Relaxed structures: ZrPd6Au2

One point defect at a time was put into ZrPd6Au2: Zr vacancy; Pd vacancy (next to 4 Au, 5 Pd and 3 Zr); Pd vacancy (next to 3 Au and 9 Pd). The perfect cell has 36 atoms. Its lattice was held, and the atoms relaxed.

ZrPd6Au2 (C2/m), relaxed in PBEsol:
{"group": "C2/m", "cell": {"a": 8.808, "b": 4.028, "c": 8.319, "beta": 108.0}, "sites": [["Au", "4i", 0.1738, 0.5, 0.228], ["Pd", "4i", 0.0047, 0, 0.3314], ["Pd", "4i", 0.1624, 0.5, 0.8866], ["Pd", "4i", 0.1626, 0.5, 0.5534], ["Zr", "2a", 0, 0, 0]]}

A neutral Zr vacancy in ZrPd6Au2 (C2/m), 36-atom cell, relaxed in r2SCAN:
{"group": "C2/m", "cell": {"a": 16.756, "b": 8.135, "c": 8.888, "beta": 108.02}, "sites": [["Au", "4i", 0.1135, 0.5, 0.6756], ["Au", "4i", 0.1153, 0, 0.6749], ["Au", "8j", 0.1112, 0.2432, 0.1693], ["Pd", "4i", 0.0546, 0, 0.3374], ["Pd", "4i", 0.0566, 0.5, 0.3363], ["Pd", "4i", 0.1644, 0.5, 0.0056], ["Pd", "4i", 0.1654, 0, 0.0023], ["Pd", "4i", 0.2211, 0.5, 0.3352], ["Pd", "4i", 0.2223, 0, 0.3363], ["Pd", "8j", 0.0554, 0.2483, 0.836], ["Pd", "8j", 0.1649, 0.2502, 0.5037], ["Pd", "8j", 0.2234, 0.2503, 0.8372], ["Zr", "2b", 0, 0.5, 0], ["Zr", "4h", 0, 0.2476, 0.5]]}

A neutral Zr vacancy in ZrPd6Au2 (C2/m), 36-atom cell, relaxed in PBEsol:
{"group": "C2/m", "cell": {"a": 16.637, "b": 8.056, "c": 8.808, "beta": 108.0}, "sites": [["Au", "4i", 0.1133, 0.5, 0.6751], ["Au", "4i", 0.1149, 0, 0.674], ["Au", "8j", 0.111, 0.2437, 0.1691], ["Pd", "4i", 0.0549, 0, 0.3365], ["Pd", "4i", 0.0568, 0.5, 0.3365], ["Pd", "4i", 0.1654, 0.5, 0.0052], ["Pd", "4i", 0.1656, 0, 0.0023], ["Pd", "4i", 0.2213, 0.5, 0.335], ["Pd", "4i", 0.2224, 0, 0.3359], ["Pd", "8j", 0.0559, 0.2478, 0.8366], ["Pd", "8j", 0.1657, 0.2501, 0.5034], ["Pd", "8j", 0.2236, 0.2502, 0.8371], ["Zr", "2b", 0, 0.5, 0], ["Zr", "4h", 0, 0.2478, 0.5]]}

A neutral Pd vacancy (next to 4 Au, 5 Pd and 3 Zr) in ZrPd6Au2 (C2/m), 36-atom cell, relaxed in r2SCAN:
35
Lattice="0 -8.1346 0 8.8883 0 0.0002 -2.5914 4.0673 7.9669" pbc="T T T"
Zr 4.411 -6.117 0.033
Zr 8.882 -4.067 0.005
Zr 4.411 -2.018 0.033
Zr 0.042 0 0.001
Pd 7.156 -6.11 0.901
Pd 2.692 -4.067 0.896
Pd 7.156 -2.025 0.901
Au 1.012 -6.153 1.782
Au 5.397 -4.067 1.831
Au 1.012 -1.982 1.782
Au 5.351 0 1.822
Pd 3.627 -6.118 2.617
Pd -0.797 -4.067 2.609
Pd 3.627 -2.016 2.617
Pd -0.8 0 2.615
Pd 1.842 -4.067 3.546
Pd 1.86 0 3.54
Pd 6.29 -6.105 3.557
Pd 6.29 -2.029 3.557
Pd 4.447 -4.067 4.424
Pd 0.021 -2.037 4.387
Pd 4.437 0 4.415
Pd 0.021 2.037 4.387
Pd 7.119 -4.067 5.338
Pd 7.102 0 5.33
Pd 2.655 -2.044 5.356
Pd 2.655 2.044 5.356
Au 0.896 0 6.144
Au 0.877 -4.067 6.192
Au 5.334 -2.034 6.152
Au 5.334 2.034 6.152
Pd -0.839 -2.044 7.05
Pd -0.839 2.044 7.05
Pd 3.58 -4.067 7.098
Pd 3.556 0 7.094

A neutral Pd vacancy (next to 4 Au, 5 Pd and 3 Zr) in ZrPd6Au2 (C2/m), 36-atom cell, relaxed in PBEsol:
35
Lattice="0 -8.0559 0 8.8077 0 -0.0014 -2.5693 4.028 7.9119" pbc="T T T"
Zr 4.368 -6.063 0.033
Zr 8.801 -4.028 0.002
Zr 4.368 -1.993 0.033
Zr 0.049 0 0.001
Pd 7.091 -6.052 0.899
Pd 2.669 -4.028 0.895
Pd 7.091 -2.004 0.899
Au 0.996 -6.09 1.768
Au 5.343 -4.028 1.812
Au 0.996 -1.966 1.768
Au 5.3 0 1.808
Pd 3.588 -6.058 2.615
Pd -0.797 -4.028 2.605
Pd 3.588 -1.998 2.615
Pd -0.799 0 2.609
Pd 6.229 -6.045 3.531
Pd 1.822 -4.028 3.522
Pd 6.229 -2.011 3.531
Pd 1.841 0 3.514
Pd 4.409 -4.028 4.392
Pd 0.023 -2.015 4.356
Pd 4.4 0 4.386
Pd 0.023 2.015 4.356
Pd 7.057 -4.028 5.285
Pd 2.636 -2.023 5.307
Pd 7.043 0 5.277
Pd 2.636 2.023 5.307
Au 0.872 -4.028 6.143
Au 5.289 -2.015 6.112
Au 0.892 0 6.105
Au 5.289 2.015 6.112
Pd 3.55 -4.028 7.044
Pd -0.834 -2.02 6.991
Pd 3.524 0 7.04
Pd -0.834 2.02 6.991

A neutral Pd vacancy (next to 3 Au and 9 Pd) in ZrPd6Au2 (C2/m), 36-atom cell, relaxed in r2SCAN:
35
Lattice="0 -8.1346 0 8.8883 0 0.0002 -2.5914 4.0673 7.9669" pbc="T T T"
Zr 0.01 -4.067 0.038
Zr 0.006 0 0.014
Pd 7.16 -6.101 0.904
Pd 2.703 -4.067 0.9
Pd 7.16 -2.033 0.904
Pd 2.713 0 0.903
Au 5.415 -4.067 1.811
Au 5.389 0 1.813
Au 0.982 -6.148 1.862
Au 0.982 -1.987 1.862
Pd 3.641 -6.096 2.622
Pd -0.801 -4.067 2.633
Pd 3.641 -2.039 2.622
Pd -0.809 0 2.646
Pd 6.281 -6.112 3.56
Pd 1.851 -4.067 3.555
Pd 6.281 -2.023 3.56
Pd 4.455 -4.067 4.409
Pd 0.001 -2.039 4.409
Pd 4.385 0 4.386
Pd 0.001 2.039 4.409
Pd 2.661 -2.033 5.322
Pd 7.112 0 5.343
Pd 2.661 2.033 5.322
Pd 7.096 -4.067 5.353
Au 0.885 -4.067 6.138
Au 0.912 0 6.063
Au 5.338 -2.018 6.151
Au 5.338 2.018 6.151
Pd 3.575 0 7.05
Pd 3.591 -4.067 7.063
Pd -0.847 -2.024 7.08
Pd -0.847 2.024 7.08
Zr 1.846 -2.027 7.954
Zr 1.846 2.027 7.954

A neutral Pd vacancy (next to 3 Au and 9 Pd) in ZrPd6Au2 (C2/m), 36-atom cell, relaxed in PBEsol:
35
Lattice="0 -8.0559 0 8.8077 0 -0.0014 -2.5693 4.028 7.9119" pbc="T T T"
Zr 0.009 -4.028 0.037
Zr 0.006 0 0.015
Pd 7.093 -6.043 0.902
Pd 2.677 -4.028 0.898
Pd 7.093 -2.013 0.902
Pd 2.687 0 0.902
Au 0.969 -6.088 1.845
Au 5.361 -4.028 1.794
Au 0.969 -1.968 1.845
Au 5.336 0 1.797
Pd 3.603 -6.036 2.618
Pd -0.8 -4.028 2.628
Pd 3.603 -2.02 2.618
Pd -0.806 0 2.641
Pd 6.221 -6.052 3.534
Pd 1.83 -4.028 3.53
Pd 6.221 -2.004 3.534
Pd 4.417 -4.028 4.377
Pd 0.004 -2.02 4.379
Pd 4.354 0 4.357
Pd 0.004 2.02 4.379
Pd 7.037 -4.028 5.3
Pd 2.641 -2.012 5.27
Pd 7.05 0 5.291
Pd 2.641 2.012 5.27
Au 0.903 0 6.027
Au 0.881 -4.028 6.099
Au 5.291 -2 6.111
Au 5.291 2 6.111
Pd 3.557 -4.028 7.008
Pd -0.841 -2.005 7.024
Pd 3.543 0 6.993
Pd -0.841 2.005 7.024
Zr 1.827 -2.007 7.899
Zr 1.827 2.007 7.899
